Relaxed structures: Hf2Ti4In2C

Films of Hf2Ti4In2C with (101) faces were cut to different thicknesses. Each has the bulk's composition, and bare surfaces. Indices refer to the conventional cell of the ordered crystal (I4/mmm). The in-plane lattice was held at the bulk's, and all atoms relaxed.

Hf2Ti4In2C (I4/mmm), relaxed in PBEsol:
{"group": "I4/mmm", "cell": {"a": 6.163, "c": 8.123}, "sites": [["C", "2a", 0, 0, 0], ["Hf", "4e", 0, 0, 0.276], ["In", "4d", 0, 0.5, 0.25], ["Ti", "8h", 0.2402, 0.2402, 0]]}

The (101) surface of Hf2Ti4In2C (I4/mmm), 4.9 Å film, relaxed in r2SCAN:
9
Lattice="6.0003 0.0087 0 -2.7739 5.3206 0 0 0 15.7147" pbc="T T F"
Hf 1.705 2.609 6.117
In -2.653 5.248 6.123
Ti -1.279 2.529 7.129
Ti 0.393 5.29 7.129
C 2.784 1.956 7.857
Ti 0.848 1.374 8.585
Ti 2.402 3.941 8.585
Hf 3.864 1.302 9.597
In -0.552 3.976 9.592

The (101) surface of Hf2Ti4In2C (I4/mmm), 4.9 Å film, relaxed in PBEsol:
9
Lattice="5.9561 -0.0023 0 -2.7631 5.2764 0 0 0 15.7147" pbc="T T F"
In 5.702 0.151 6.313
Hf 1.445 2.729 6.312
Ti 2.82 0.079 6.949
Ti 4.43 2.739 6.949
C 2.76 1.932 7.857
Ti 1.091 1.126 8.766
Ti 2.701 3.786 8.766
Hf 4.076 1.136 9.403
In -0.182 3.713 9.401

The (101) surface of Hf2Ti4In2C (I4/mmm), 9.8 Å film, relaxed in r2SCAN:
18
Lattice="6.0003 0.0087 0 -2.7739 5.3206 0 0 0 20.6246" pbc="T T F"
In 5.689 0.197 6.341
Hf 1.307 2.85 6.495
Ti 2.689 0.224 6.76
Ti 4.275 2.843 6.76
C 2.756 1.973 7.872
Ti 1.202 1.042 8.951
Ti 2.86 3.781 8.951
In -0.15 3.732 9.12
Hf 4.292 1.043 9.206
Hf -1.939 4.815 11.419
In 2.503 2.126 11.504
Ti -0.507 2.077 11.674
Ti 1.151 4.816 11.674
C -0.403 3.885 12.753
Ti 2.438 0.314 13.864
Ti 4.079 3.024 13.864
Hf 1.046 3.008 14.129
In 5.438 0.349 14.284

The (101) surface of Hf2Ti4In2C (I4/mmm), 9.8 Å film, relaxed in PBEsol:
18
Lattice="5.9561 -0.0023 0 -2.7631 5.2764 0 0 0 20.6246" pbc="T T F"
In 5.622 0.2 6.377
Hf 1.271 2.834 6.517
Ti 2.642 0.22 6.801
Ti 4.223 2.831 6.801
C 2.707 1.965 7.891
Ti 1.184 1.028 8.969
Ti 2.83 3.748 8.969
In -0.15 3.694 9.139
Hf 4.245 1.034 9.205
Hf -1.919 4.766 11.419
In 2.475 2.105 11.486
Ti -0.505 2.051 11.655
Ti 1.141 4.771 11.655
C -0.382 3.835 12.733
Ti 2.446 0.304 13.824
Ti 4.058 2.966 13.824
Hf 1.054 2.965 14.108
In 5.422 0.321 14.247

The (101) surface of Hf2Ti4In2C (I4/mmm), 14.7 Å film, relaxed in r2SCAN:
27
Lattice="6.0003 0.0087 0 -2.7739 5.3206 0 0 0 25.5344" pbc="T T F"
In 5.694 0.194 6.311
Hf 1.309 2.849 6.477
Ti 2.696 0.22 6.741
Ti 4.281 2.838 6.741
C 2.758 1.972 7.853
Ti 1.198 1.033 8.916
Ti 2.867 3.789 8.916
In -0.154 3.734 9.097
Hf 4.302 1.037 9.177
Hf -1.955 4.825 11.391
In 2.478 2.141 11.46
Ti -0.536 2.11 11.649
Ti 1.108 4.826 11.649
C -0.431 3.902 12.767
Ti 2.447 0.374 13.886
Ti 4.029 2.988 13.886
In 5.434 0.352 14.074
Hf 1.092 2.98 14.144
Hf 3.609 1.456 16.357
In -0.709 4.071 16.437
Ti 0.713 1.451 16.618
Ti 2.271 4.025 16.618
C 5.154 0.521 17.682
Ti -0.785 2.264 18.793
Ti 0.857 4.975 18.793
Hf -2.172 4.956 19.057
In 2.217 2.299 19.224

The (101) surface of Hf2Ti4In2C (I4/mmm), 14.7 Å film, relaxed in PBEsol:
27
Lattice="5.9561 -0.0023 0 -2.7631 5.2764 0 0 0 25.5344" pbc="T T F"
In 5.609 0.208 6.369
Hf 1.257 2.843 6.517
Ti 2.631 0.227 6.802
Ti 4.211 2.838 6.802
C 2.692 1.974 7.892
Ti 1.164 1.031 8.955
Ti 2.82 3.765 8.955
In -0.169 3.706 9.136
Hf 4.236 1.039 9.2
Hf -1.951 4.785 11.412
In 2.441 2.126 11.467
Ti -0.544 2.092 11.652
Ti 1.088 4.786 11.652
C -0.435 3.867 12.767
Ti 2.436 0.366 13.883
Ti 3.998 2.946 13.883
In 5.407 0.33 14.068
Hf 1.081 2.949 14.122
Hf 3.612 1.417 16.334
In -0.702 4.028 16.398
Ti 0.728 1.427 16.579
Ti 2.266 3.967 16.579
C 5.156 0.482 17.642
Ti -0.738 2.23 18.732
Ti 0.874 4.894 18.732
Hf -2.128 4.892 19.018
In 2.24 2.248 19.165

The (101) surface of Hf2Ti4In2C (I4/mmm), 19.6 Å film, relaxed in r2SCAN:
36
Lattice="6.0003 0.0087 0 -2.7739 5.3206 0 0 0 30.4443" pbc="T T F"
In 5.706 0.187 6.287
Hf 1.322 2.841 6.451
Ti 2.708 0.211 6.718
Ti 4.295 2.832 6.718
C 2.769 1.965 7.828
Ti 1.209 1.026 8.89
Ti 2.878 3.783 8.89
In -0.143 3.728 9.076
Hf 4.313 1.03 9.155
In 2.486 2.136 11.431
Hf -1.95 4.822 11.368
Ti -0.528 2.111 11.628
Ti 1.111 4.819 11.628
C -0.427 3.9 12.749
Ti 2.448 0.377 13.855
Ti 4.027 2.985 13.855
In 5.429 0.355 14.047
Hf 1.104 2.973 14.117
Hf 3.591 1.467 16.327
In -0.733 4.085 16.398
Ti 0.668 1.455 16.59
Ti 2.247 4.063 16.59
C 5.123 0.54 17.695
Ti -0.777 2.321 18.816
Ti 0.81 4.942 18.816
In 2.21 2.304 19.013
Hf -2.129 4.93 19.076
Hf 0.383 3.41 21.289
In 4.838 0.712 21.368
Ti 1.818 0.657 21.555
Ti 3.487 3.414 21.555
C 1.926 2.475 22.616
Ti 0.401 1.608 23.726
Ti 1.987 4.229 23.726
Hf 3.373 1.599 23.993
In -1.01 4.253 24.157

The (101) surface of Hf2Ti4In2C (I4/mmm), 19.6 Å film, relaxed in PBEsol:
36
Lattice="5.9561 -0.0023 0 -2.7631 5.2764 0 0 0 30.4443" pbc="T T F"
In 5.606 0.21 6.367
Hf 1.256 2.843 6.514
Ti 2.629 0.228 6.8
Ti 4.21 2.839 6.8
C 2.691 1.975 7.889
Ti 1.161 1.032 8.95
Ti 2.817 3.767 8.95
In -0.173 3.708 9.135
Hf 4.234 1.041 9.2
Hf -1.957 4.788 11.41
In 2.437 2.128 11.46
Ti -0.547 2.099 11.652
Ti 1.08 4.786 11.652
C -0.442 3.871 12.77
Ti 2.426 0.376 13.868
Ti 3.984 2.951 13.868
In 5.389 0.341 14.062
Hf 1.081 2.949 14.121
Hf 3.571 1.441 16.323
In -0.736 4.049 16.382
Ti 0.669 1.44 16.576
Ti 2.227 4.014 16.576
C 5.095 0.519 17.674
Ti -0.756 2.294 18.792
Ti 0.81 4.881 18.792
In 2.216 2.262 18.985
Hf -2.109 4.881 19.034
Hf 0.419 3.35 21.244
In 4.825 0.682 21.31
Ti 1.836 0.623 21.494
Ti 3.492 3.358 21.494
C 1.962 2.416 22.555
Ti 0.443 1.551 23.645
Ti 2.024 4.163 23.645
Hf 3.397 1.547 23.93
In -0.953 4.181 24.077
